Relaxed structures: Au5Ag

In Au5Ag, one Ag atom in 4 was replaced by Zn or Pt. All runs used one cell of 24 atoms, in which the atoms and the lattice relaxed.

Zn substituting for Ag in Au5Ag (P-6m2), 1 in 4, relaxed in r2SCAN:
{"group": "P-6m2", "cell": {"a": 5.793, "c": 14.374}, "sites": [["Ag", "3j", 0.5011, 0.0022, 0], ["Au", "1f", "2/3", "1/3", 0.5], ["Au", "2g", 0, 0, 0.3313], ["Au", "2i", "2/3", "1/3", 0.1649], ["Au", "3k", 0.1666, 0.3333, 0.5], ["Au", "6n", 0.0011, 0.5006, 0.3314], ["Au", "6n", 0.1653, 0.3305, 0.1598], ["Zn", "1a", 0, 0, 0]]}

Zn substituting for Ag in Au5Ag (P-6m2), 1 in 4, relaxed in PBEsol:
{"group": "P-6m2", "cell": {"a": 5.721, "c": 14.27}, "sites": [["Ag", "3j", 0.5008, 0.0017, 0], ["Au", "1f", "2/3", "1/3", 0.5], ["Au", "2g", 0, 0, 0.331], ["Au", "2i", "2/3", "1/3", 0.1647], ["Au", "3k", 0.1666, 0.3332, 0.5], ["Au", "6n", 0.0008, 0.5004, 0.3314], ["Au", "6n", 0.1656, 0.3312, 0.1607], ["Zn", "1a", 0, 0, 0]]}

Zn substituting for Ag in Au5Ag (P-6m2), 1 in 4, relaxed in HSE06:
{"group": "P-6m2", "cell": {"a": 5.802, "c": 14.403}, "sites": [["Ag", "3j", 0.5008, 0.0017, 0], ["Au", "1f", "2/3", "1/3", 0.5], ["Au", "2g", 0, 0, 0.3318], ["Au", "2i", "2/3", "1/3", 0.1655], ["Au", "3k", 0.1666, 0.3333, 0.5], ["Au", "6n", 0.0009, 0.5005, 0.332], ["Au", "6n", 0.1655, 0.331, 0.1612], ["Zn", "1a", 0, 0, 0]]}

Pt substituting for Ag in Au5Ag (P-6m2), 1 in 4, relaxed in r2SCAN:
{"group": "P-6m2", "cell": {"a": 5.732, "c": 14.74}, "sites": [["Ag", "3j", 0.5008, 0.0016, 0], ["Au", "1f", "2/3", "1/3", 0.5], ["Au", "2g", 0, 0, 0.3327], ["Au", "2i", "2/3", "1/3", 0.1648], ["Au", "3k", 0.1668, 0.3336, 0.5], ["Au", "6n", 0.0007, 0.5003, 0.3315], ["Au", "6n", 0.166, 0.3321, 0.1617], ["Pt", "1a", 0, 0, 0]]}

Pt substituting for Ag in Au5Ag (P-6m2), 1 in 4, relaxed in PBEsol:
{"group": "P-6m2", "cell": {"a": 5.672, "c": 14.56}, "sites": [["Ag", "3j", 0.5007, 0.0013, 0], ["Au", "1f", "2/3", "1/3", 0.5], ["Au", "2g", 0, 0, 0.3324], ["Au", "2i", "2/3", "1/3", 0.1648], ["Au", "3k", 0.1668, 0.3335, 0.5], ["Au", "6n", 0.0006, 0.5003, 0.3317], ["Au", "6n", 0.1661, 0.3322, 0.1625], ["Pt", "1a", 0, 0, 0]]}

Pt substituting for Ag in Au5Ag (P-6m2), 1 in 4, relaxed in HSE06:
{"group": "P-6m2", "cell": {"a": 5.793, "c": 14.474}, "sites": [["Ag", "3j", 0.5009, 0.0018, 0], ["Au", "1f", "2/3", "1/3", 0.5], ["Au", "2g", 0, 0, 0.3334], ["Au", "2i", "2/3", "1/3", 0.1665], ["Au", "3k", 0.1667, 0.3335, 0.5], ["Au", "6n", 0.0008, 0.5004, 0.3329], ["Au", "6n", 0.1657, 0.3315, 0.1634], ["Pt", "1a", 0, 0, 0]]}
